Computed properties of Al2Ga2P2NSb (Pmm2)

This crystal was built from Ga4P2AsSb (Pmm2; itself made from In2PAs by substitution) by replacing 50% of the Ga by Al in an ordered pattern, then replacing As by N.

Method
The geometry is from r2SCAN (500 eV cutoff) under symmetry constraints. Values from the hybrid HSE06 and PBEsol follow a separate relaxation.

Computing times, on virtual CPUs of a shared AMD EPYC server
Method | k-points | One run
r2SCAN | 10×5×7 | 87 s on 1 CPU
PBEsol | 10×5×7 | 35 s on 1 CPU
HSE06 | 10×5×7 | 90 s on 6 CPUs
One run is the wall time to compute the 8-atom cell from scratch, at fixed geometry with those k-points, plus any analysis of its bands, orbitals and charges, which differs between methods.

The formation energy's elemental references include orthorhombic P. HSE06 tends to make a metal's bands too wide and its moments too large, so a GGA is often nearer to measurement. The density of states is a broadened average over interpolated bands, and can be 20% or more from the value at the Fermi level itself.

Structure
The crystal is orthorhombic (Pmm2). Its primitive cell in extended XYZ format, in Å:
8
Lattice="3.7298 0 0 0 7.7829 0 0 0 5.2696" pbc="T T T"
P 0 6.08 2.593
P 0 1.703 2.593
Al 0 0 0.905
Al 0 3.891 1.733
Ga 1.865 6.23 4.012
Ga 1.865 1.553 4.012
N 1.865 0 5.265
Sb 1.865 3.891 5.236

Properties
Formation energy (eV/atom): r2SCAN gives −0.421, HSE06 gives −0.391, PBEsol gives −0.332
Volume per atom (Å³): r2SCAN gives 19.12, HSE06 gives 19.11, PBEsol gives 18.81
Bulk modulus (GPa): HSE06 gives 88, PBEsol gives 76
Density of states at E_F (states/eV per atom): r2SCAN gives 0.07, HSE06 gives 0.05, PBEsol gives 0.11
Shear modulus (GPa): HSE06 gives 51
Debye temperature from elasticity (K): HSE06 gives 430

It has no band gap in r2SCAN. It has none in HSE06 either.

Stability
At 0 K, r2SCAN finds no imaginary vibration at the zone centre.